Relaxed structures: IrPtSi2

The amount of Ga in IrPtSi2 was varied, by putting it in place of one Si atom (6-fold site) in cells of 32, 16 and 8 atoms. In each cell the atoms and the lattice relaxed.

IrPtSi2 (P21/m), relaxed in r2SCAN (GPAW):
{"group": "P2_1/m", "cell": {"a": 5.452, "b": 3.557, "c": 6.069, "beta": 90.66}, "sites": [["Ir", "2e", 0.4967, 0.25, 0.2992], ["Pt", "2e", 0.0041, 0.75, 0.7975], ["Si", "2e", 0.1939, 0.25, 0.5812], ["Si", "2e", 0.3343, 0.75, 0.077]]}

Ga substituting for Si (6-fold site) in IrPtSi2 (P21/m), 6.25% Ga, relaxed in PBE (VASP):
32
Lattice="-5.4547 0 6.1048 5.5314 0 6.1771 -5.493 7.1141 -0.0361" pbc="T T T"
Si -1.805 2.668 0.477
Pt 0.002 0.803 1.196
Ir -2.721 4.455 1.827
Si -4.418 6.228 2.553
Si -6.54 4.439 3.519
Si -1.034 0.905 3.55
Si -1.034 4.43 3.55
Ir -2.739 2.668 4.303
Ir -8.225 6.208 4.254
Ir -2.732 6.242 4.29
Pt -5.476 6.241 4.835
Pt -5.47 2.668 4.858
Pt -0.009 2.668 4.952
Si -3.627 0.879 5.652
Si 1.854 0.901 5.695
Si -3.627 4.457 5.652
Si -7.275 6.211 6.536
Si -1.813 2.668 6.629
Si -1.782 6.239 6.572
Pt -5.452 4.533 7.3
Pt 0.071 0.892 7.402
Pt 0.071 4.444 7.402
Ir -2.666 0.831 7.937
Ir -2.666 4.505 7.937
Ir 2.81 0.88 8.004
Ga -4.396 2.668 8.666
Si 1.137 2.668 8.727
Si -4.379 6.222 8.694
Si -1.009 0.897 9.696
Ir -2.672 2.668 10.487
Pt -5.438 6.209 10.976
Si -3.601 4.434 11.8

Ga substituting for Si (6-fold site) in IrPtSi2 (P21/m), 12.5% Ga, relaxed in PBE (VASP):
16
Lattice="-5.516 3.5259 -0.0313 5.516 3.5259 0.0313 -0.0328 -3.5259 -6.1923" pbc="T T T"
Si -1.791 -0.881 -5.78
Si 3.598 -0.881 -5.657
Pt -0.029 -2.75 -4.975
Pt -0.029 0.987 -4.975
Ir -2.755 0.769 -4.365
Ir 2.761 0.994 -4.334
Ga 1.044 -0.881 -3.627
Si 1.044 2.644 -3.538
Si -1.077 0.868 -2.628
Si -1.077 4.421 -2.628
Ir -2.748 2.644 -1.83
Ir 2.722 2.644 -1.775
Pt -0.006 2.644 -1.27
Pt -0.05 6.17 -1.252
Si -3.693 4.376 -0.469
Si 1.823 4.439 -0.438

Ga substituting for Si (6-fold site) in IrPtSi2 (P21/m), 25% Ga, relaxed in PBE (VASP):
8
Lattice="0 -3.4848 0 -5.558 0 -0.0275 -0.0283 0 -6.2833" pbc="T T T"
Si -1.85 -0.871 -5.827
Pt -0.038 -2.614 -5.09
Ir -2.749 -2.614 -4.455
Ga -4.51 -0.871 -3.637
Si -1.086 -2.614 -2.688
Ir -2.786 -0.871 -1.798
Pt -0.04 -0.871 -1.276
Si -3.728 -2.614 -0.446

Ga substituting for Si (6-fold site) in IrPtSi2 (P21/m), 25% Ga, relaxed in r2SCAN (GPAW):
8
Lattice="0 -3.4631 0 -5.5331 0 -0.0314 -0.0328 0 -6.2432" pbc="T T T"
Si -1.858 -0.866 -5.792
Pt -0.03 -2.597 -5.048
Ir -2.734 -2.597 -4.426
Ga -4.489 -0.866 -3.618
Si -1.08 -2.597 -2.675
Ir -2.784 -0.866 -1.791
Pt -0.051 -0.866 -1.274
Si -3.704 -2.597 -0.444
